Crystal record: BaSrCu2 (P4/mmm)

BaSrCu2 was derived from BaSrZn2 (P4/mmm) by replacing Zn by Cu.

Structure relaxed by r2SCAN in our DFT code. Relaxed separately: PBEsol (our DFT code).

Computing times, on virtual CPUs of a shared AMD EPYC server
Method | k-points | One run
r2SCAN (our DFT code) | 10×10×5 | 46 s on 1 CPU
PBEsol (our DFT code) | 10×10×5 | 18 s on 1 CPU
rSCAN (GPAW) | 10×10×5 | not given
rMS-RPBEl (VASP) | 10×10×5 | not given
HSE06 (our DFT code) | 8×8×4 | 93 s on 2 CPUs
One run is the wall time to compute the 4-atom cell from scratch, at fixed geometry with those k-points, plus any analysis of its bands, orbitals and charges, which differs between methods.

The plasma energy is the unscreened one, from the bands' slopes on the Fermi surface, which was sampled on a fine grid of its own, and not on the k-mesh. It is not the plasmon's energy, which is shifted by transitions between bands. Among metals that have been measured, Drude fits to optical data mostly come within 10% of such values for simple and noble metals. They are up to about 40% lower for transition metals and their compounds, and lower still for strongly correlated ones. The mean over directions is a root mean square. The resistivity is only the part that phonons cause in a perfect, ordered crystal, by the Boltzmann equation with harmonic phonons and no thermal expansion. In tests, half of 74 compounds measured 1.1 to 2 times r2SCAN's value, or 1.2 to 2.1 times PBEsol's, in part from their defects. A quarter measured more, carbides often several times as much, and a few about a third less than was computed. The mean over directions is the inverse of the mean conductivity, and is near a polycrystal's value.

data_BaSrCu2
_symmetry_space_group_name_H-M 'P4/mmm'
_symmetry_Int_Tables_number 123
_cell_length_a 3.848
_cell_length_b 3.848
_cell_length_c 7.614
_cell_angle_alpha 90
_cell_angle_beta 90
_cell_angle_gamma 90
loop_
_atom_site_label
_atom_site_fract_x
_atom_site_fract_y
_atom_site_fract_z
Cu1 0.5 0.5 0.2734
Sr1 0 0 0.5
Ba1 0 0 0

Formation energy (eV/atom): r2SCAN gives 0.099, PBEsol gives 0.104
Volume per atom (Å³): r2SCAN gives 28.19, PBEsol gives 26.60
Resistivity from phonons at 300 K (mean over directions), in μΩ cm: r2SCAN gives 37.9, PBEsol gives 33.6
Drude plasma energy (mean over directions), in eV: r2SCAN gives 4.53, PBEsol gives 4.50

It has no band gap in r2SCAN. It has none in HSE06 either.

At 0 K, r2SCAN finds no imaginary vibration in a supercell of 72 atoms. In r2SCAN it is unstable against its elements.